Relaxed structures: MgTiZnGa

In MgTiZnGa, every Ti atom was replaced by Sc or Hf. Each began in the structure of MgTiZnGa, and the atoms and the lattice relaxed within its symmetry.

MgTiZnGa (Pmmm), relaxed in rVV10 (VASP):
{"group": "Pmmm", "cell": {"a": 3.85, "b": 4.054, "c": 4.231}, "sites": [["Ga", "1d", 0.5, 0, 0.5], ["Mg", "1a", 0, 0, 0], ["Ti", "1g", 0, 0.5, 0.5], ["Zn", "1f", 0.5, 0.5, 0]]}

MgTiZnGa (Pmmm), relaxed in SCAN+rVV10 (VASP):
{"group": "Pmmm", "cell": {"a": 3.754, "b": 4.0, "c": 4.18}, "sites": [["Ga", "1d", 0.5, 0, 0.5], ["Mg", "1a", 0, 0, 0], ["Ti", "1g", 0, 0.5, 0.5], ["Zn", "1f", 0.5, 0.5, 0]]}

MgTiZnGa (Pmmm), relaxed in r2SCAN+SOC (our DFT code):
{"group": "Pmmm", "cell": {"a": 3.819, "b": 4.011, "c": 4.176}, "sites": [["Ga", "1d", 0.5, 0, 0.5], ["Mg", "1a", 0, 0, 0], ["Ti", "1g", 0, 0.5, 0.5], ["Zn", "1f", 0.5, 0.5, 0]]}

MgTiZnGa (Pmmm), relaxed in HISS (our DFT code):
{"group": "Pmmm", "cell": {"a": 3.851, "b": 3.975, "c": 4.168}, "sites": [["Ga", "1d", 0.5, 0, 0.5], ["Mg", "1a", 0, 0, 0], ["Ti", "1g", 0, 0.5, 0.5], ["Zn", "1f", 0.5, 0.5, 0]]}

MgScZnGa (Pmmm), unstable to distortion according to a learned potential, relaxed in PBEsol (our DFT code):
{"group": "Pmmm", "cell": {"a": 3.537, "b": 4.429, "c": 4.513}, "sites": [["Ga", "1d", 0.5, 0, 0.5], ["Mg", "1a", 0, 0, 0], ["Sc", "1g", 0, 0.5, 0.5], ["Zn", "1f", 0.5, 0.5, 0]]}

MgScZnGa (Pmmm), unstable to distortion according to a learned potential, relaxed in SCAN+rVV10 (VASP):
{"group": "Pmmm", "cell": {"a": 3.519, "b": 4.451, "c": 4.527}, "sites": [["Ga", "1d", 0.5, 0, 0.5], ["Mg", "1a", 0, 0, 0], ["Sc", "1g", 0, 0.5, 0.5], ["Zn", "1f", 0.5, 0.5, 0]]}

MgScZnGa (Pmmm), unstable to distortion according to a learned potential, relaxed in r2SCAN+SOC (our DFT code):
{"group": "Pmmm", "cell": {"a": 3.554, "b": 4.464, "c": 4.541}, "sites": [["Ga", "1d", 0.5, 0, 0.5], ["Mg", "1a", 0, 0, 0], ["Sc", "1g", 0, 0.5, 0.5], ["Zn", "1f", 0.5, 0.5, 0]]}

MgScZnGa (Pmmm), unstable to distortion according to a learned potential, relaxed in HSE06 (our DFT code):
{"group": "Pmmm", "cell": {"a": 3.71, "b": 4.389, "c": 4.502}, "sites": [["Ga", "1d", 0.5, 0, 0.5], ["Mg", "1a", 0, 0, 0], ["Sc", "1g", 0, 0.5, 0.5], ["Zn", "1f", 0.5, 0.5, 0]]}

MgScZnGa (Pmmm), unstable to distortion according to a learned potential, relaxed in HISS (our DFT code):
{"group": "Pmmm", "cell": {"a": 3.705, "b": 4.375, "c": 4.49}, "sites": [["Ga", "1d", 0.5, 0, 0.5], ["Mg", "1a", 0, 0, 0], ["Sc", "1g", 0, 0.5, 0.5], ["Zn", "1f", 0.5, 0.5, 0]]}

MgHfZnGa (Pmmm), relaxed in PBEsol (our DFT code):
{"group": "Pmmm", "cell": {"a": 3.855, "b": 4.132, "c": 4.284}, "sites": [["Ga", "1d", 0.5, 0, 0.5], ["Hf", "1g", 0, 0.5, 0.5], ["Mg", "1a", 0, 0, 0], ["Zn", "1f", 0.5, 0.5, 0]]}

MgHfZnGa (Pmmm), relaxed in rVV10 (VASP):
{"group": "Pmmm", "cell": {"a": 3.916, "b": 4.201, "c": 4.365}, "sites": [["Ga", "1d", 0.5, 0, 0.5], ["Hf", "1g", 0, 0.5, 0.5], ["Mg", "1a", 0, 0, 0], ["Zn", "1f", 0.5, 0.5, 0]]}

MgHfZnGa (Pmmm), relaxed in SCAN+rVV10 (VASP):
{"group": "Pmmm", "cell": {"a": 3.809, "b": 4.141, "c": 4.278}, "sites": [["Ga", "1d", 0.5, 0, 0.5], ["Hf", "1g", 0, 0.5, 0.5], ["Mg", "1a", 0, 0, 0], ["Zn", "1f", 0.5, 0.5, 0]]}

MgHfZnGa (Pmmm), relaxed in r2SCAN+SOC (our DFT code):
{"group": "Pmmm", "cell": {"a": 3.881, "b": 4.15, "c": 4.3}, "sites": [["Ga", "1d", 0.5, 0, 0.5], ["Hf", "1g", 0, 0.5, 0.5], ["Mg", "1a", 0, 0, 0], ["Zn", "1f", 0.5, 0.5, 0]]}

MgHfZnGa (Pmmm), relaxed in HSE06 (our DFT code):
{"group": "Pmmm", "cell": {"a": 3.963, "b": 4.136, "c": 4.302}, "sites": [["Ga", "1d", 0.5, 0, 0.5], ["Hf", "1g", 0, 0.5, 0.5], ["Mg", "1a", 0, 0, 0], ["Zn", "1f", 0.5, 0.5, 0]]}

MgHfZnGa (Pmmm), relaxed in HISS (our DFT code):
{"group": "Pmmm", "cell": {"a": 3.964, "b": 4.115, "c": 4.277}, "sites": [["Ga", "1d", 0.5, 0, 0.5], ["Hf", "1g", 0, 0.5, 0.5], ["Mg", "1a", 0, 0, 0], ["Zn", "1f", 0.5, 0.5, 0]]}

MgHfZnGa (Pmmm), held on the lattice of MgTiZnGa, relaxed in r2SCAN (our DFT code):
{"group": "Pmmm", "cell": {"a": 3.819, "b": 4.012, "c": 4.177}, "sites": [["Ga", "1d", 0.5, 0, 0.5], ["Hf", "1g", 0, 0.5, 0.5], ["Mg", "1a", 0, 0, 0], ["Zn", "1f", 0.5, 0.5, 0]]}

MgHfZnGa (Pmmm), held on the lattice of MgTiZnGa, relaxed in PBEsol (our DFT code):
{"group": "Pmmm", "cell": {"a": 3.793, "b": 3.992, "c": 4.159}, "sites": [["Ga", "1d", 0.5, 0, 0.5], ["Hf", "1g", 0, 0.5, 0.5], ["Mg", "1a", 0, 0, 0], ["Zn", "1f", 0.5, 0.5, 0]]}

MgHfZnGa (Pmmm), held on the lattice of MgTiZnGa, relaxed in SCAN+rVV10 (VASP):
{"group": "Pmmm", "cell": {"a": 3.754, "b": 4.0, "c": 4.18}, "sites": [["Ga", "1d", 0.5, 0, 0.5], ["Hf", "1g", 0, 0.5, 0.5], ["Mg", "1a", 0, 0, 0], ["Zn", "1f", 0.5, 0.5, 0]]}

MgHfZnGa (Pmmm), held on the lattice of MgTiZnGa, relaxed in r2SCAN+SOC (our DFT code):
{"group": "Pmmm", "cell": {"a": 3.819, "b": 4.012, "c": 4.176}, "sites": [["Ga", "1d", 0.5, 0, 0.5], ["Hf", "1g", 0, 0.5, 0.5], ["Mg", "1a", 0, 0, 0], ["Zn", "1f", 0.5, 0.5, 0]]}

MgHfZnGa (Pmmm), held on the lattice of MgTiZnGa, relaxed in HSE06 (our DFT code):
{"group": "Pmmm", "cell": {"a": 3.871, "b": 3.993, "c": 4.181}, "sites": [["Ga", "1d", 0.5, 0, 0.5], ["Hf", "1g", 0, 0.5, 0.5], ["Mg", "1a", 0, 0, 0], ["Zn", "1f", 0.5, 0.5, 0]]}

MgHfZnGa (Pmmm), held on the lattice of MgTiZnGa, relaxed in HISS (our DFT code):
{"group": "Pmmm", "cell": {"a": 3.851, "b": 3.975, "c": 4.168}, "sites": [["Ga", "1d", 0.5, 0, 0.5], ["Hf", "1g", 0, 0.5, 0.5], ["Mg", "1a", 0, 0, 0], ["Zn", "1f", 0.5, 0.5, 0]]}
